Crystal record: ScTiAuGa (P4mm)

ScTiAuGa was built from ScTiIrGa (P4mm) by replacing Ir by Au.

Method
We optimised the atoms and lattice with plane-wave r2SCAN in our DFT code, keeping the symmetry. For comparison we relaxed it with the hybrid HSE06 (our DFT code).

Computing times, on virtual CPUs of a shared AMD EPYC server
Method | k-points | One run
r2SCAN (our DFT code) | 12×12×5 | 55 s on 1 CPU
OFR2 (VASP) | 12×12×5 | not given
LAK (VASP) | 12×12×5 | not given
HSE06 (our DFT code) | 10×10×4 | 2.4 min on 2 CPUs
HSE12 (our DFT code) | 10×10×4 | 1.7 min on 2 CPUs
One run is the wall time to compute the 4-atom cell from scratch, at fixed geometry with those k-points, plus any analysis of its bands, orbitals and charges, which differs between methods.

The plasma energy is the unscreened one, from the bands' slopes on the Fermi surface, which was sampled on a fine grid of its own, and not on the k-mesh. It is not the plasmon's energy, which is shifted by transitions between bands. Among metals that have been measured, Drude fits to optical data mostly come within 10% of such values for simple and noble metals. They are up to about 40% lower for transition metals and their compounds, and lower still for strongly correlated ones. The mean over directions is a root mean square. Spin-orbit coupling can matter with Au: in tests on metals with 5d elements, it lowered the plasma energy by 5% typically and 17% at most. The resistivity is only the part that phonons cause in a perfect, ordered crystal, by the Boltzmann equation with harmonic phonons and no thermal expansion. In tests, half of 74 compounds measured 1.1 to 2 times r2SCAN's value, or 1.2 to 2.1 times PBEsol's, in part from their defects. A quarter measured more, carbides often several times as much, and a few about a third less than was computed. Spin-orbit coupling is left out, and can matter with Au: in tests with Ta, W, Re, Ir and Pt, leaving it out put the resistivity 4 to 36% low. The mean over directions is the inverse of the mean conductivity, and is near a polycrystal's value. HSE06 tends to make a metal's bands too wide and its moments too large, so a GGA is often nearer to measurement.

Structure
The crystal is tetragonal (P4mm). Its primitive cell in POSCAR format:
ScTiAuGa
1.0
3.0193 0 0
0 3.0193 0
0 0 7.6568
Sc Ti Ga Au
1 1 1 1
Direct
0 0 0.9906
0 0 0.4974
0.5 0.5 0.7298
0.5 0.5 0.2529

Stability
At 0 K, r2SCAN finds no imaginary vibration in a supercell of 128 atoms.

Properties
Property | r2SCAN | HSE06
Formation energy (eV/atom) | −0.571 | −0.526
Volume per atom (Å³) | 17.45 | 17.51
Resistivity from phonons at 300 K (mean over directions), in μΩ cm | 40.8 | n/a
Drude plasma energy (mean over directions), in eV | 3.87 | n/a

It has no band gap in r2SCAN, and the states at the Fermi level are mainly Ti d and Sc d. It has none in HSE06 or HSE12 either.